Relaxed structures: Y2ScAlO6

In Y2ScAlO6, one O atom in 36 (3-fold site) was replaced by P, S or Cl. All runs used one cell of 60 atoms, in which the atoms and the lattice relaxed.

Y2ScAlO6 (C2/m), relaxed in PBEsol0:
{"group": "C2/m", "cell": {"a": 9.249, "b": 5.337, "c": 5.348, "beta": 123.73}, "sites": [["Al", "2b", 0, 0.5, 0], ["O", "4i", 0.2392, 0.5, 0.3526], ["O", "8j", 0.0643, 0.2578, 0.8273], ["Sc", "2c", 0, 0, 0.5], ["Y", "4i", 0.2465, 0, 0.2223]]}

P substituting for O (3-fold site) in Y2ScAlO6 (C2/m), 1 in 36, spin-polarized, relaxed in HSE06:
60
Lattice="-3.3389 0 -8.8265 -4.8736 -8.1059 -0.0712 -4.8736 8.1059 -0.0712" pbc="T T T"
Al -8.229 -5.389 -8.858
Al -8.229 5.389 -8.858
P -6.218 0 -8.57
O -6.286 -5.253 -8.266
O -6.286 5.253 -8.266
Y -11.553 0 -7.721
Y -6.698 -2.858 -7.632
O -8.639 -1.327 -7.618
O -8.639 1.327 -7.618
Y -6.698 2.858 -7.632
O -8.444 -6.711 -7.534
O -8.583 -4.152 -7.475
O -8.583 4.152 -7.475
O -8.444 6.711 -7.534
Sc -9.809 -2.701 -6.694
Sc -9.809 2.701 -6.694
Sc -4.809 0 -6.558
O -11.068 -1.288 -5.913
O -11.068 1.288 -5.913
O -6.159 -1.427 -5.805
Y -8.028 0 -5.79
O -6.159 1.427 -5.805
O -6.24 -4.064 -5.703
O -6.24 4.064 -5.703
Y -8.041 -5.446 -5.64
Y -8.041 5.446 -5.64
O -8.466 -2.657 -5.066
O -8.466 2.657 -5.066
O -3.547 0 -4.924
Al -11.355 0 -4.615
Al -6.582 -2.697 -4.474
Al -6.582 2.697 -4.474
O -9.479 0 -3.977
O -4.605 -2.827 -3.875
O -4.605 2.827 -3.875
O -6.823 -6.723 -3.253
Y -4.982 -5.191 -3.276
Y -5.051 0 -3.278
Y -4.982 5.191 -3.276
O -6.823 6.723 -3.253
O -6.853 -1.371 -3.218
O -6.853 1.371 -3.218
O -6.971 -3.964 -3.104
O -6.971 3.964 -3.104
Sc -8.082 0 -2.417
Sc -3.28 -2.631 -2.162
Sc -3.28 2.631 -2.162
Y -1.156 0 -1.61
O -9.277 -1.512 -1.518
O -4.733 -1.321 -1.495
O -4.733 1.321 -1.495
O -9.277 1.512 -1.518
O -4.582 -4.009 -1.294
Y -6.489 -2.711 -1.283
Y -6.489 2.711 -1.283
O -4.582 4.009 -1.294
O -6.916 0 -0.663
O -1.933 -2.73 -0.544
O -1.933 2.73 -0.544
Al -5.136 0 -0.169

P substituting for O (3-fold site) in Y2ScAlO6 (C2/m), 1 in 36, spin-polarized, relaxed in PBEsol:
60
Lattice="-3.3077 0 -8.8102 -4.8571 -8.0825 -0.0602 -4.8571 8.0825 -0.0602" pbc="T T T"
Al -8.177 -5.372 -8.831
Al -8.177 5.372 -8.831
P -6.171 0 -8.552
O -6.246 -5.238 -8.245
O -6.246 5.238 -8.245
Y -11.496 0 -7.686
Y -6.662 -2.834 -7.607
O -8.586 -1.324 -7.588
O -8.586 1.324 -7.588
Y -6.662 2.834 -7.607
O -8.399 -6.693 -7.503
O -8.399 6.693 -7.503
O -8.534 -4.139 -7.446
O -8.534 4.139 -7.446
Sc -9.761 -2.696 -6.667
Sc -9.761 2.696 -6.667
Sc -4.779 0 -6.541
O -11.017 -1.288 -5.885
O -11.017 1.288 -5.885
O -6.127 -1.418 -5.788
Y -7.989 0 -5.761
O -6.127 1.418 -5.788
O -6.203 -4.054 -5.686
O -6.203 4.054 -5.686
Y -8.002 -5.427 -5.613
Y -8.002 5.427 -5.613
O -8.426 -2.653 -5.044
O -8.426 2.653 -5.044
O -3.518 0 -4.909
Al -11.304 0 -4.583
Al -6.545 -2.691 -4.454
Al -6.545 2.691 -4.454
O -9.435 0 -3.955
O -4.588 -2.814 -3.859
O -4.588 2.814 -3.859
Y -4.958 -5.177 -3.263
Y -5.026 0 -3.271
Y -4.958 5.177 -3.263
O -6.788 -6.698 -3.233
O -6.823 -1.364 -3.198
O -6.823 1.364 -3.198
O -6.788 6.698 -3.233
O -6.947 -3.957 -3.084
O -6.947 3.957 -3.084
Sc -8.053 0 -2.399
Sc -3.266 -2.617 -2.15
Sc -3.266 2.617 -2.15
Y -1.146 0 -1.597
O -9.236 -1.514 -1.5
O -4.718 -1.317 -1.486
O -4.718 1.317 -1.486
O -9.236 1.514 -1.5
O -4.569 -3.991 -1.286
Y -6.472 -2.699 -1.269
Y -6.472 2.699 -1.269
O -4.569 3.991 -1.286
O -6.9 0 -0.647
O -1.926 -2.715 -0.537
O -1.926 2.715 -0.537
Al -5.118 0 -0.157

P substituting for O (3-fold site) in Y2ScAlO6 (C2/m), 1 in 36, spin-polarized, relaxed in r2SCAN:
60
Lattice="-3.3234 0 -8.8412 -4.8741 -8.1158 -0.0626 -4.8741 8.1158 -0.0626" pbc="T T T"
Al -8.211 -5.394 -8.864
Al -8.211 5.394 -8.864
P -6.204 0 -8.578
O -6.278 -5.263 -8.27
O -6.278 5.263 -8.27
Y -11.533 0 -7.72
Y -6.684 -2.858 -7.642
O -8.63 -1.327 -7.627
O -8.63 1.327 -7.627
Y -6.684 2.858 -7.642
O -8.432 -6.719 -7.542
O -8.575 -4.159 -7.48
O -8.575 4.159 -7.48
O -8.432 6.719 -7.542
Sc -9.798 -2.705 -6.692
Sc -9.798 2.705 -6.692
Sc -4.796 0 -6.568
O -11.052 -1.289 -5.9
O -11.052 1.289 -5.9
O -6.143 -1.429 -5.804
Y -8.025 0 -5.777
O -6.143 1.429 -5.804
O -6.226 -4.069 -5.701
O -6.226 4.069 -5.701
Y -8.035 -5.454 -5.634
Y -8.035 5.454 -5.634
O -8.452 -2.658 -5.067
O -8.452 2.658 -5.067
O -3.527 0 -4.934
Al -11.349 0 -4.602
Al -6.571 -2.701 -4.473
Al -6.571 2.701 -4.473
O -9.479 0 -3.964
O -4.609 -2.824 -3.873
O -4.609 2.824 -3.873
Y -4.974 -5.203 -3.279
Y -5.043 0 -3.288
Y -4.974 5.203 -3.279
O -6.822 -6.733 -3.249
O -6.854 -1.371 -3.221
O -6.854 1.371 -3.221
O -6.822 6.733 -3.249
O -6.974 -3.968 -3.105
O -6.974 3.968 -3.105
Sc -8.078 0 -2.407
Sc -3.279 -2.631 -2.162
Sc -3.279 2.631 -2.162
Y -1.152 0 -1.598
O -9.268 -1.52 -1.499
O -4.734 -1.321 -1.489
O -4.734 1.321 -1.489
O -9.268 1.52 -1.499
O -4.576 -4.012 -1.283
Y -6.496 -2.714 -1.271
Y -6.496 2.714 -1.271
O -4.576 4.012 -1.283
O -6.914 0 -0.656
O -1.924 -2.736 -0.546
O -1.924 2.736 -0.546
Al -5.136 0 -0.163

P substituting for O (3-fold site) in Y2ScAlO6 (C2/m), 1 in 36, spin-polarized, relaxed in r2SCAN+D3(BJ)-ATM:
60
Lattice="-3.3083 0 -8.8219 -4.8623 -8.0955 -0.0586 -4.8623 8.0955 -0.0586" pbc="T T T"
Al -8.181 -5.381 -8.84
Al -8.181 5.381 -8.84
P -6.182 0 -8.557
O -6.259 -5.25 -8.248
O -6.259 5.25 -8.248
Y -11.496 0 -7.698
Y -6.662 -2.848 -7.624
O -8.605 -1.324 -7.609
O -8.605 1.324 -7.609
Y -6.662 2.848 -7.624
O -8.406 -6.702 -7.522
O -8.55 -4.15 -7.459
O -8.55 4.15 -7.459
O -8.406 6.702 -7.522
Sc -9.769 -2.699 -6.672
Sc -9.769 2.699 -6.672
Sc -4.779 0 -6.553
O -11.019 -1.286 -5.878
O -11.019 1.286 -5.878
O -6.121 -1.426 -5.788
Y -8.001 0 -5.757
O -6.121 1.426 -5.788
O -6.205 -4.059 -5.684
O -6.205 4.059 -5.684
Y -8.013 -5.44 -5.613
Y -8.013 5.44 -5.613
O -8.426 -2.65 -5.053
O -8.426 2.65 -5.053
O -3.511 0 -4.922
Al -11.319 0 -4.583
Al -6.548 -2.695 -4.459
Al -6.548 2.695 -4.459
O -4.6 -2.817 -3.86
O -9.454 0 -3.949
O -4.6 2.817 -3.86
Y -4.959 -5.19 -3.271
Y -5.028 0 -3.282
Y -4.959 5.19 -3.271
O -6.804 -6.716 -3.238
O -6.836 -1.368 -3.212
O -6.836 1.368 -3.212
O -6.804 6.716 -3.238
O -6.96 -3.959 -3.096
O -6.96 3.959 -3.096
Sc -8.058 0 -2.397
Sc -3.27 -2.623 -2.153
Sc -3.27 2.623 -2.153
Y -1.147 0 -1.589
O -9.24 -1.518 -1.488
O -4.722 -1.317 -1.483
O -4.722 1.317 -1.483
O -9.24 1.518 -1.488
O -4.564 -4 -1.274
Y -6.482 -2.707 -1.263
Y -6.482 2.707 -1.263
O -4.564 4 -1.274
O -6.896 0 -0.651
O -1.918 -2.728 -0.546
O -1.918 2.728 -0.546
Al -5.122 0 -0.16

P substituting for O (3-fold site) in Y2ScAlO6 (C2/m), 1 in 36, spin-polarized, relaxed in PBEsol0:
60
Lattice="-3.2932 0 -8.7607 -4.8359 -8.0379 -0.0597 -4.8359 8.0379 -0.0597" pbc="T T T"
Al -8.144 -5.343 -8.78
Al -8.144 5.343 -8.78
P -6.146 0 -8.512
O -6.224 -5.21 -8.192
O -6.224 5.21 -8.192
Y -6.632 -2.83 -7.568
O -8.552 -1.316 -7.55
Y -11.444 0 -7.646
O -8.552 1.316 -7.55
Y -6.632 2.83 -7.568
O -8.362 -6.656 -7.462
O -8.362 6.656 -7.462
O -8.501 -4.118 -7.404
O -8.501 4.118 -7.404
Sc -9.718 -2.68 -6.628
Sc -9.718 2.68 -6.628
Sc -4.756 0 -6.505
O -6.095 -1.412 -5.754
O -10.965 -1.278 -5.849
O -10.965 1.278 -5.849
O -6.095 1.412 -5.754
Y -7.958 0 -5.722
Y -7.965 -5.402 -5.577
O -6.173 -4.033 -5.649
O -6.173 4.033 -5.649
Y -7.965 5.402 -5.577
O -8.384 -2.632 -5.019
O -8.384 2.632 -5.019
O -3.5 0 -4.886
Al -11.259 0 -4.559
Al -6.516 -2.675 -4.429
Al -6.516 2.675 -4.429
O -9.404 0 -3.92
O -4.571 -2.798 -3.834
O -4.571 2.798 -3.834
Y -5.005 0 -3.253
O -6.766 -6.662 -3.221
Y -4.935 -5.148 -3.248
O -6.797 -1.357 -3.184
O -6.797 1.357 -3.184
Y -4.935 5.148 -3.248
O -6.766 6.662 -3.221
O -6.919 -3.934 -3.071
O -6.919 3.934 -3.071
Sc -8.013 0 -2.38
Sc -3.253 -2.604 -2.138
Sc -3.253 2.604 -2.138
Y -1.135 0 -1.6
O -9.192 -1.504 -1.487
O -4.7 -1.311 -1.476
O -4.7 1.311 -1.476
O -9.192 1.504 -1.487
O -4.542 -3.971 -1.273
Y -6.445 -2.689 -1.257
Y -6.445 2.689 -1.257
O -4.542 3.971 -1.273
O -6.864 0 -0.646
O -1.912 -2.709 -0.539
O -1.912 2.709 -0.539
Al -5.098 0 -0.158

S substituting for O (3-fold site) in Y2ScAlO6 (C2/m), 1 in 36, relaxed in HSE06:
60
Lattice="-3.3245 0 -8.8194 -4.8641 -8.0874 -0.0669 -4.8641 8.0874 -0.0669" pbc="T T T"
Al -8.168 -5.375 -8.862
Al -8.168 5.375 -8.862
O -11.13 -2.735 -8.354
S -6.223 0 -8.423
O -11.13 2.735 -8.354
Y -6.658 -2.711 -7.658
Y -11.542 0 -7.692
Y -6.658 2.711 -7.658
O -8.504 -4.069 -7.553
O -8.604 -1.291 -7.567
O -8.604 1.291 -7.567
O -8.504 4.069 -7.553
O -8.476 -6.667 -7.499
O -8.476 6.667 -7.499
Sc -9.797 -2.691 -6.723
Sc -9.797 2.691 -6.723
Sc -4.791 0 -6.48
O -11.064 -1.311 -5.859
O -11.064 1.311 -5.859
O -6.175 -3.983 -5.791
O -6.18 -1.379 -5.755
O -6.18 1.379 -5.755
O -6.175 3.983 -5.791
Y -8.019 -5.314 -5.662
Y -8.041 0 -5.718
Y -8.019 5.314 -5.662
O -8.448 -2.712 -5.072
O -8.448 2.712 -5.072
O -3.559 0 -4.88
Al -11.381 0 -4.569
Al -6.522 -2.69 -4.474
Al -6.522 2.69 -4.474
O -4.592 -2.772 -3.892
O -9.465 0 -3.941
O -4.592 2.772 -3.892
Y -4.973 -5.295 -3.283
Y -4.973 5.295 -3.283
O -6.822 -6.746 -3.189
O -6.895 -4.014 -3.182
O -6.868 -1.403 -3.164
Y -5.061 0 -3.233
O -6.868 1.403 -3.164
O -6.895 4.014 -3.182
O -6.822 6.746 -3.189
Sc -8.08 0 -2.337
Sc -3.28 -2.652 -2.212
Sc -3.28 2.652 -2.212
O -9.328 -1.447 -1.475
Y -1.257 0 -1.498
O -9.328 1.447 -1.475
O -4.509 -4.072 -1.376
O -4.689 -1.331 -1.435
O -4.689 1.331 -1.435
O -4.509 4.072 -1.376
Y -6.444 -2.801 -1.283
Y -6.444 2.801 -1.283
O -1.917 -2.826 -0.584
O -6.9 0 -0.629
O -1.917 2.826 -0.584
Al -5.136 0 -0.131

S substituting for O (3-fold site) in Y2ScAlO6 (C2/m), 1 in 36, relaxed in PBEsol:
60
Lattice="-3.2945 0 -8.8044 -4.8472 -8.067 -0.0566 -4.8472 8.067 -0.0566" pbc="T T T"
Al -8.127 -5.362 -8.837
Al -8.127 5.362 -8.837
S -6.181 0 -8.4
O -11.073 -2.731 -8.322
O -11.073 2.731 -8.322
Y -11.485 0 -7.662
Y -6.62 -2.705 -7.638
Y -6.62 2.705 -7.638
O -8.431 -6.654 -7.475
O -8.461 -4.06 -7.521
O -8.554 -1.291 -7.542
O -8.554 1.291 -7.542
O -8.461 4.06 -7.521
O -8.431 6.654 -7.475
Sc -9.749 -2.686 -6.695
Sc -9.749 2.686 -6.695
Sc -4.76 0 -6.463
O -6.143 -3.977 -5.772
O -11.013 -1.31 -5.835
O -11.013 1.31 -5.835
O -6.143 3.977 -5.772
O -6.146 -1.374 -5.742
Y -8 0 -5.697
O -6.146 1.374 -5.742
Y -7.981 -5.305 -5.637
Y -7.981 5.305 -5.637
O -8.407 -2.704 -5.05
O -8.407 2.704 -5.05
O -3.532 0 -4.867
Al -6.493 -2.684 -4.456
Al -11.323 0 -4.54
Al -6.493 2.684 -4.456
O -4.569 -2.767 -3.876
O -9.423 0 -3.923
O -4.569 2.767 -3.876
Y -4.948 -5.277 -3.269
Y -4.948 5.277 -3.269
O -6.788 -6.724 -3.172
O -6.87 -4.003 -3.159
Y -5.035 0 -3.224
O -6.87 4.003 -3.159
O -6.788 6.724 -3.172
O -6.836 -1.396 -3.147
O -6.836 1.396 -3.147
Sc -8.051 0 -2.325
Sc -3.263 -2.643 -2.199
Sc -3.263 2.643 -2.199
O -9.288 -1.448 -1.461
Y -1.251 0 -1.488
O -9.288 1.448 -1.461
O -4.496 -4.054 -1.362
O -4.668 -1.328 -1.427
O -4.668 1.328 -1.427
O -4.496 4.054 -1.362
Y -6.424 -2.786 -1.269
Y -6.424 2.786 -1.269
O -1.908 -2.814 -0.578
O -6.882 0 -0.618
O -1.908 2.814 -0.578
Al -5.114 0 -0.121

S substituting for O (3-fold site) in Y2ScAlO6 (C2/m), 1 in 36, relaxed in r2SCAN:
60
Lattice="-3.31 0 -8.835 -4.8651 -8.0966 -0.0586 -4.8651 8.0966 -0.0586" pbc="T T T"
Al -8.159 -5.381 -8.868
Al -8.159 5.381 -8.868
S -6.211 0 -8.432
O -11.124 -2.749 -8.349
O -11.124 2.749 -8.349
Y -6.644 -2.725 -7.67
Y -11.524 0 -7.696
Y -6.644 2.725 -7.67
O -8.502 -4.081 -7.553
O -8.599 -1.294 -7.581
O -8.599 1.294 -7.581
O -8.502 4.081 -7.553
O -8.462 -6.677 -7.511
O -8.462 6.677 -7.511
Sc -9.786 -2.695 -6.719
Sc -9.786 2.695 -6.719
Sc -4.78 0 -6.494
O -6.166 -3.992 -5.783
O -6.163 -1.384 -5.756
O -11.048 -1.31 -5.85
O -11.048 1.31 -5.85
O -6.163 1.384 -5.756
O -6.166 3.992 -5.783
Y -8.014 -5.332 -5.654
Y -8.036 0 -5.715
Y -8.014 5.332 -5.654
O -8.435 -2.707 -5.072
O -8.435 2.707 -5.072
O -3.539 0 -4.895
Al -11.369 0 -4.559
Al -6.52 -2.693 -4.473
Al -6.52 2.693 -4.473
O -4.594 -2.776 -3.888
O -9.467 0 -3.932
O -4.594 2.776 -3.888
Y -4.965 -5.296 -3.285
Y -4.965 5.296 -3.285
O -6.822 -6.754 -3.19
O -6.902 -4.013 -3.178
O -6.868 -1.402 -3.169
Y -5.053 0 -3.246
O -6.868 1.402 -3.169
O -6.902 4.013 -3.178
O -6.822 6.754 -3.19
Sc -8.079 0 -2.334
Sc -3.277 -2.652 -2.208
Sc -3.277 2.652 -2.208
O -9.318 -1.455 -1.459
Y -1.253 0 -1.492
O -9.318 1.455 -1.459
O -4.507 -4.07 -1.358
O -4.687 -1.329 -1.433
O -4.687 1.329 -1.433
O -4.507 4.07 -1.358
Y -6.451 -2.795 -1.271
Y -6.451 2.795 -1.271
O -1.907 -2.822 -0.585
O -6.898 0 -0.626
O -1.907 2.822 -0.585
Al -5.133 0 -0.128

S substituting for O (3-fold site) in Y2ScAlO6 (C2/m), 1 in 36, relaxed in r2SCAN+D3(BJ)-ATM:
60
Lattice="-3.2942 0 -8.8152 -4.8526 -8.0764 -0.0545 -4.8526 8.0764 -0.0545" pbc="T T T"
Al -8.132 -5.367 -8.844
Al -8.132 5.367 -8.844
S -6.189 0 -8.412
O -11.091 -2.744 -8.322
O -11.091 2.744 -8.322
Y -6.62 -2.721 -7.651
Y -11.485 0 -7.673
Y -6.62 2.721 -7.651
O -8.572 -1.292 -7.563
O -8.572 1.292 -7.563
O -8.435 -6.662 -7.492
O -8.477 -4.073 -7.529
O -8.477 4.073 -7.529
O -8.435 6.662 -7.492
Sc -9.755 -2.689 -6.697
Sc -9.755 2.689 -6.697
Sc -4.761 0 -6.48
O -6.145 -3.984 -5.763
O -11.013 -1.307 -5.829
O -11.013 1.307 -5.829
O -6.145 3.984 -5.763
O -6.14 -1.38 -5.74
Y -8.012 0 -5.696
O -6.14 1.38 -5.74
Y -7.99 -5.322 -5.633
Y -7.99 5.322 -5.633
O -8.407 -2.697 -5.056
O -8.407 2.697 -5.056
O -3.523 0 -4.885
Al -6.5 -2.687 -4.459
Al -11.333 0 -4.54
Al -6.5 2.687 -4.459
O -4.582 -2.768 -3.875
O -9.442 0 -3.917
O -4.582 2.768 -3.875
Y -4.949 -5.281 -3.276
Y -4.949 5.281 -3.276
O -6.802 -6.736 -3.179
O -6.886 -4.003 -3.166
O -6.849 -1.398 -3.16
Y -5.036 0 -3.24
O -6.849 1.398 -3.16
O -6.886 4.003 -3.166
O -6.802 6.736 -3.179
Sc -8.057 0 -2.325
Sc -3.267 -2.644 -2.199
Sc -3.267 2.644 -2.199
Y -1.249 0 -1.484
O -9.289 -1.453 -1.449
O -4.674 -1.325 -1.427
O -4.674 1.325 -1.427
O -9.289 1.453 -1.449
O -4.495 -4.057 -1.348
Y -6.436 -2.784 -1.262
Y -6.436 2.784 -1.262
O -4.495 4.057 -1.348
O -1.899 -2.811 -0.583
O -6.88 0 -0.621
O -1.899 2.811 -0.583
Al -5.119 0 -0.125

S substituting for O (3-fold site) in Y2ScAlO6 (C2/m), 1 in 36, relaxed in PBEsol0:
60
Lattice="-3.2796 0 -8.7538 -4.8259 -8.0183 -0.056 -4.8259 8.0183 -0.056" pbc="T T T"
Al -8.09 -5.329 -8.784
Al -8.09 5.329 -8.784
S -6.157 0 -8.359
O -11.03 -2.722 -8.267
O -11.03 2.722 -8.267
Y -6.589 -2.699 -7.596
Y -11.431 0 -7.621
Y -6.589 2.699 -7.596
O -8.428 -4.04 -7.475
O -8.521 -1.284 -7.505
O -8.521 1.284 -7.505
O -8.428 4.04 -7.475
O -8.391 -6.615 -7.435
O -8.391 6.615 -7.435
Sc -9.704 -2.67 -6.654
Sc -9.704 2.67 -6.654
Sc -4.738 0 -6.433
O -10.959 -1.299 -5.798
O -10.959 1.299 -5.798
O -6.114 -3.956 -5.73
O -6.112 -1.368 -5.706
Y -7.966 0 -5.661
O -6.112 1.368 -5.706
O -6.114 3.956 -5.73
Y -7.945 -5.28 -5.598
Y -7.945 5.28 -5.598
O -8.365 -2.681 -5.025
O -8.365 2.681 -5.025
O -3.511 0 -4.846
Al -11.274 0 -4.514
Al -6.465 -2.668 -4.43
Al -6.465 2.668 -4.43
O -9.388 0 -3.892
O -4.555 -2.754 -3.848
O -4.555 2.754 -3.848
Y -4.925 -5.239 -3.253
Y -4.925 5.239 -3.253
O -6.762 -6.684 -3.158
Y -5.014 0 -3.214
O -6.762 6.684 -3.158
O -6.847 -3.977 -3.143
O -6.81 -1.387 -3.134
O -6.81 1.387 -3.134
O -6.847 3.977 -3.143
Sc -8.014 0 -2.311
Sc -3.249 -2.625 -2.184
Sc -3.249 2.625 -2.184
Y -1.239 0 -1.485
O -9.242 -1.441 -1.448
O -4.651 -1.318 -1.421
O -4.651 1.318 -1.421
O -9.242 1.441 -1.448
O -4.473 -4.027 -1.347
Y -6.398 -2.768 -1.257
Y -6.398 2.768 -1.257
O -4.473 4.027 -1.347
O -1.894 -2.798 -0.58
O -6.847 0 -0.617
O -1.894 2.798 -0.58
Al -5.094 0 -0.125

Cl substituting for O (3-fold site) in Y2ScAlO6 (C2/m), 1 in 36, spin-polarized, relaxed in HSE06:
60
Lattice="-3.2711 0 -8.8165 -4.8572 -8.0736 -0.0401 -4.8572 8.0736 -0.0401" pbc="T T T"
Al -8.155 -5.368 -8.834
Al -8.155 5.368 -8.834
Cl -6.101 0 -8.471
O -6.219 -5.257 -8.247
O -6.219 5.257 -8.247
Y -11.562 0 -7.698
Y -6.616 -2.833 -7.634
Y -6.616 2.833 -7.634
O -8.455 -6.665 -7.47
O -8.489 -4.102 -7.474
O -8.465 -1.289 -7.512
O -8.465 1.289 -7.512
O -8.489 4.102 -7.474
O -8.455 6.665 -7.47
Sc -9.72 -2.67 -6.663
Sc -9.72 2.67 -6.663
Sc -4.748 0 -6.438
O -10.999 -1.272 -5.915
O -10.999 1.272 -5.915
O -6.134 -1.397 -5.79
O -6.134 1.397 -5.79
O -6.137 -4.026 -5.702
O -6.137 4.026 -5.702
Y -7.954 -5.378 -5.581
Y -7.98 0 -5.641
Y -7.954 5.378 -5.581
O -8.398 -2.685 -5.023
O -8.398 2.685 -5.023
O -3.507 0 -4.894
Al -11.273 0 -4.601
Al -6.509 -2.675 -4.44
Al -6.509 2.675 -4.44
O -4.574 -2.734 -3.85
O -9.43 0 -3.901
O -4.574 2.734 -3.85
O -6.705 -6.636 -3.325
O -6.705 6.636 -3.325
Y -4.918 -5.177 -3.248
O -6.828 -1.368 -3.155
O -6.828 1.368 -3.155
Y -4.918 5.177 -3.248
O -6.912 -3.97 -3.107
Y -4.979 0 -3.149
O -6.912 3.97 -3.107
Sc -8.063 0 -2.312
Sc -3.256 -2.559 -2.172
Sc -3.256 2.559 -2.172
Y -1.255 0 -1.685
O -9.288 -1.473 -1.429
O -9.288 1.473 -1.429
O -4.527 -4.009 -1.301
Y -6.469 -2.775 -1.251
O -4.736 -1.334 -1.313
O -4.736 1.334 -1.313
Y -6.469 2.775 -1.251
O -4.527 4.009 -1.301
O -1.916 -2.738 -0.566
O -6.927 0 -0.567
O -1.916 2.738 -0.566
Al -5.187 0 -0.069

Cl substituting for O (3-fold site) in Y2ScAlO6 (C2/m), 1 in 36, spin-polarized, relaxed in PBEsol:
60
Lattice="-3.2501 0 -8.7989 -4.8424 -8.0563 -0.034 -4.8424 8.0563 -0.034" pbc="T T T"
Al -8.118 -5.354 -8.808
Al -8.118 5.354 -8.808
Cl -6.068 0 -8.458
O -6.189 -5.247 -8.228
O -6.189 5.247 -8.228
Y -11.514 0 -7.671
Y -6.585 -2.82 -7.614
Y -6.585 2.82 -7.614
O -8.422 -1.289 -7.489
O -8.422 1.289 -7.489
O -8.421 -6.651 -7.445
O -8.452 -4.094 -7.443
O -8.452 4.094 -7.443
O -8.421 6.651 -7.445
Sc -9.682 -2.664 -6.641
Sc -9.682 2.664 -6.641
Sc -4.725 0 -6.426
O -10.961 -1.273 -5.89
O -10.961 1.273 -5.89
O -6.111 -1.391 -5.778
O -6.111 1.391 -5.778
O -6.11 -4.018 -5.691
O -6.11 4.018 -5.691
Y -7.926 -5.364 -5.56
Y -7.952 0 -5.618
Y -7.926 5.364 -5.56
O -8.368 -2.676 -5.005
O -8.368 2.676 -5.005
O -3.492 0 -4.876
Al -11.238 0 -4.573
Al -6.48 -2.671 -4.427
Al -6.48 2.671 -4.427
O -9.403 0 -3.878
O -4.559 -2.732 -3.84
O -4.559 2.732 -3.84
O -6.693 -6.626 -3.299
O -6.693 6.626 -3.299
Y -4.901 -5.166 -3.235
Y -4.968 0 -3.151
Y -4.901 5.166 -3.235
O -6.889 -3.964 -3.095
O -6.801 -1.361 -3.142
O -6.801 1.361 -3.142
O -6.889 3.964 -3.095
Sc -8.038 0 -2.301
Sc -3.244 -2.562 -2.162
Sc -3.244 2.562 -2.162
Y -1.234 0 -1.671
O -9.25 -1.477 -1.42
O -9.25 1.477 -1.42
O -4.52 -3.993 -1.29
O -4.708 -1.326 -1.318
O -4.708 1.326 -1.318
O -4.52 3.993 -1.29
Y -6.451 -2.758 -1.244
Y -6.451 2.758 -1.244
O -1.91 -2.73 -0.562
O -6.906 0 -0.562
O -1.91 2.73 -0.562
Al -5.16 0 -0.065

Cl substituting for O (3-fold site) in Y2ScAlO6 (C2/m), 1 in 36, spin-polarized, relaxed in r2SCAN:
60
Lattice="-3.2613 0 -8.8317 -4.8596 -8.0861 -0.0339 -4.8596 8.0861 -0.0339" pbc="T T T"
Al -8.145 -5.376 -8.842
Al -8.145 5.376 -8.842
Cl -6.096 0 -8.478
O -6.218 -5.268 -8.254
O -6.218 5.268 -8.254
Y -11.55 0 -7.703
Y -6.606 -2.834 -7.646
Y -6.606 2.834 -7.646
O -8.45 -6.674 -7.481
O -8.488 -4.11 -7.483
O -8.464 -1.29 -7.525
O -8.464 1.29 -7.525
O -8.488 4.11 -7.483
O -8.45 6.674 -7.481
Sc -9.716 -2.674 -6.665
Sc -9.716 2.674 -6.665
Sc -4.739 0 -6.45
O -10.992 -1.274 -5.906
O -10.992 1.274 -5.906
O -6.125 -1.4 -5.79
O -6.125 1.4 -5.79
O -6.129 -4.031 -5.702
O -6.129 4.031 -5.702
Y -7.954 -5.387 -5.578
Y -7.982 0 -5.637
Y -7.954 5.387 -5.578
O -8.391 -2.687 -5.027
O -8.391 2.687 -5.027
O -3.494 0 -4.903
Al -11.274 0 -4.592
Al -6.504 -2.68 -4.442
Al -6.504 2.68 -4.442
O -4.58 -2.735 -3.85
O -9.439 0 -3.893
O -4.58 2.735 -3.85
O -6.714 -6.653 -3.321
Y -4.915 -5.188 -3.252
Y -4.915 5.188 -3.252
O -6.714 6.653 -3.321
O -6.832 -1.37 -3.161
Y -4.979 0 -3.162
O -6.832 1.37 -3.161
O -6.917 -3.975 -3.111
O -6.917 3.975 -3.111
Sc -8.065 0 -2.307
Sc -3.256 -2.567 -2.172
Sc -3.256 2.567 -2.172
Y -1.248 0 -1.675
O -9.283 -1.48 -1.415
O -9.283 1.48 -1.415
O -4.528 -4.014 -1.291
O -4.731 -1.331 -1.314
O -4.731 1.331 -1.314
O -4.528 4.014 -1.291
Y -6.476 -2.773 -1.243
Y -6.476 2.773 -1.243
O -1.911 -2.739 -0.568
O -6.924 0 -0.565
O -1.911 2.739 -0.568
Al -5.185 0 -0.066
